Relaxed structures: In2GaNSb2

Films of In2GaNSb2 with (11-20) faces were cut to different thicknesses. Each has the bulk's composition, and bare surfaces. Indices refer to the conventional cell of the ordered crystal (P3m1). The in-plane lattice was held at the bulk's, and all atoms relaxed.

In2GaNSb2 (P3m1), relaxed in r2SCAN:
{"group": "P3m1", "cell": {"a": 4.149, "c": 10.467}, "sites": [["Ga", "1b", "1/3", "2/3", 0.9989], ["In", "1a", 0, 0, 0.3799], ["In", "1c", "2/3", "1/3", 0.631], ["N", "1a", 0, 0, 0.5843], ["Sb", "1b", "1/3", "2/3", 0.2503], ["Sb", "1c", "2/3", "1/3", 0.9056]]}

In2GaNSb2 (P3m1), relaxed in PBEsol:
{"group": "P3m1", "cell": {"a": 4.111, "c": 10.493}, "sites": [["Ga", "1b", "1/3", "2/3", 0.999], ["In", "1a", 0, 0, 0.3824], ["In", "1c", "2/3", "1/3", 0.6302], ["N", "1a", 0, 0, 0.5854], ["Sb", "1b", "1/3", "2/3", 0.2491], ["Sb", "1c", "2/3", "1/3", 0.9039]]}

The (11-20) surface of In2GaNSb2 (P3m1), 4.1 Å film, relaxed in r2SCAN:
12
Lattice="10.4653 0 0 0 7.1875 0 0 0 15.0556" pbc="T T F"
Sb 7.983 3.954 5.84
Sb 0.978 1.23 6.126
Ga 10.293 3.45 7.056
In 3.538 0.819 7.326
N 4.574 6.182 7.324
In 6.646 5.928 7.38
In 6.646 2.334 7.676
N 4.574 2.588 7.732
In 3.538 4.413 7.729
Ga 10.293 7.044 8
Sb 0.978 4.824 8.929
Sb 7.983 0.36 9.216

The (11-20) surface of In2GaNSb2 (P3m1), 4.1 Å film, relaxed in PBEsol:
12
Lattice="10.4933 0 0 0 7.1209 0 0 0 15.0556" pbc="T T F"
Sb 8.013 3.909 5.854
Sb 0.997 1.248 6.114
Ga 10.317 3.429 7.088
In 3.538 0.8 7.327
N 4.584 6.112 7.307
In 6.655 5.864 7.38
In 6.655 2.304 7.675
N 4.584 2.551 7.749
In 3.538 4.361 7.728
Ga 10.317 6.99 7.967
Sb 0.997 4.808 8.942
Sb 8.013 0.349 9.202

The (11-20) surface of In2GaNSb2 (P3m1), 6.2 Å film, relaxed in r2SCAN:
18
Lattice="10.4653 0 0 0 7.1875 0 0 0 17.1113" pbc="T T F"
Sb 7.659 3.417 5.936
Sb 1.02 1.132 6.1
Ga 10.221 3.373 6.725
In 6.541 5.866 6.689
N 4.501 6.227 6.931
In 3.736 1.022 7.018
Sb 8.047 0.171 8.556
Ga 0.258 0.315 8.556
N 4.464 2.527 8.556
In 6.671 2.638 8.556
Sb 0.931 4.906 8.556
In 3.842 4.871 8.556
In 3.736 1.022 10.094
N 4.501 6.227 10.18
Ga 10.221 3.373 10.386
In 6.541 5.866 10.422
Sb 1.02 1.132 11.012
Sb 7.659 3.417 11.175

The (11-20) surface of In2GaNSb2 (P3m1), 6.2 Å film, relaxed in PBEsol:
18
Lattice="10.4933 0 0 0 7.1209 0 0 0 17.1113" pbc="T T F"
Sb 7.68 3.36 5.961
Sb 1.032 1.115 6.101
In 6.563 5.807 6.712
Ga 10.241 3.335 6.754
N 4.517 6.158 6.924
In 3.741 1.01 7.025
Sb 8.079 0.19 8.556
Ga 0.267 0.356 8.556
N 4.462 2.52 8.556
In 6.667 2.634 8.556
In 3.855 4.818 8.556
Sb 0.938 4.88 8.556
In 3.741 1.01 10.087
N 4.517 6.158 10.187
Ga 10.241 3.335 10.357
In 6.563 5.807 10.399
Sb 1.032 1.115 11.01
Sb 7.68 3.36 11.151

The (11-20) surface of In2GaNSb2 (P3m1), 8.2 Å film, relaxed in r2SCAN:
24
Lattice="10.4653 0 0 0 7.1875 0 0 0 19.1669" pbc="T T F"
Sb 7.694 3.46 5.756
Sb 1.018 1.108 6.062
Ga 10.211 3.328 6.733
In 6.52 5.799 6.749
N 4.521 6.234 7.18
In 3.622 0.98 7.275
In 6.639 2.575 8.301
Ga 0.1 0.166 8.386
Sb 0.969 4.853 8.522
Sb 7.926 0.119 8.579
N 4.465 2.502 8.617
In 3.876 4.813 8.632
In 3.876 1.219 10.535
N 4.465 6.096 10.549
Sb 0.969 1.259 10.645
Sb 7.926 3.713 10.588
Ga 0.1 3.76 10.781
In 6.639 6.169 10.866
In 3.622 4.574 11.892
N 4.521 2.64 11.987
In 6.52 2.205 12.418
Ga 10.211 6.922 12.434
Sb 1.018 4.702 13.105
Sb 7.694 7.054 13.411

The (11-20) surface of In2GaNSb2 (P3m1), 8.2 Å film, relaxed in PBEsol:
24
Lattice="10.4933 0 0 0 7.1209 0 0 0 19.1669" pbc="T T F"
Sb 7.727 3.42 5.774
Sb 1.023 1.094 6.068
Ga 10.233 3.294 6.764
In 6.547 5.74 6.793
N 4.537 6.163 7.181
In 3.617 0.961 7.293
In 6.639 2.55 8.288
Ga 0.096 0.193 8.391
Sb 0.981 4.824 8.529
Sb 7.952 0.122 8.618
N 4.472 2.486 8.619
In 3.888 4.757 8.642
In 3.888 1.197 10.525
Sb 7.952 3.683 10.549
N 4.472 6.046 10.548
Sb 0.981 1.264 10.638
Ga 0.096 3.753 10.775
In 6.639 6.111 10.879
In 3.617 4.522 11.874
N 4.537 2.603 11.986
In 6.547 2.179 12.374
Ga 10.233 6.854 12.403
Sb 1.023 4.654 13.099
Sb 7.727 6.981 13.393

The (11-20) surface of In2GaNSb2 (P3m1), 10.3 Å film, relaxed in r2SCAN:
30
Lattice="10.4653 0 0 0 7.1875 0 0 0 21.2225" pbc="T T F"
Sb 7.612 3.397 5.748
Sb 1.058 1.09 6.053
Ga 10.171 3.283 6.679
In 6.425 5.76 6.67
N 4.497 6.237 7.3
In 3.605 0.983 7.368
In 6.63 2.548 8.318
Ga 0.143 0.135 8.376
Sb 7.96 0.099 8.384
Sb 0.949 4.814 8.442
N 4.474 2.495 8.755
In 3.848 4.837 8.804
Sb 1.055 1.245 10.611
In 3.985 1.317 10.611
Sb 7.806 3.642 10.611
Ga 10.45 3.668 10.611
N 4.453 6.042 10.611
In 6.638 6.166 10.611
In 3.848 4.837 12.419
N 4.474 2.495 12.468
Ga 0.143 0.135 12.846
Sb 7.96 0.099 12.839
Sb 0.949 4.814 12.78
In 6.63 2.548 12.904
In 3.605 0.983 13.855
N 4.497 6.237 13.923
Ga 10.171 3.283 14.544
In 6.425 5.76 14.553
Sb 1.058 1.09 15.169
Sb 7.612 3.397 15.475

The (11-20) surface of In2GaNSb2 (P3m1), 10.3 Å film, relaxed in PBEsol:
30
Lattice="10.4933 0 0 0 7.1209 0 0 0 21.2225" pbc="T T F"
Sb 7.635 3.343 5.785
Sb 1.067 1.066 6.069
Ga 10.188 3.235 6.718
In 6.45 5.703 6.703
N 4.515 6.175 7.311
In 3.603 0.973 7.391
In 6.629 2.536 8.334
Sb 7.99 0.109 8.405
Ga 0.145 0.154 8.392
Sb 0.958 4.776 8.448
N 4.478 2.485 8.767
In 3.859 4.781 8.813
Sb 1.078 1.246 10.611
In 4.005 1.278 10.611
Sb 7.832 3.607 10.611
Ga 10.476 3.649 10.611
N 4.461 6.002 10.611
In 6.642 6.118 10.611
In 3.859 4.781 12.41
N 4.478 2.485 12.456
Sb 7.99 0.109 12.818
Ga 0.145 0.154 12.83
Sb 0.958 4.776 12.774
In 6.629 2.536 12.888
In 3.603 0.973 13.831
N 4.515 6.175 13.911
Ga 10.188 3.235 14.504
In 6.45 5.703 14.519
Sb 1.067 1.066 15.154
Sb 7.635 3.343 15.438
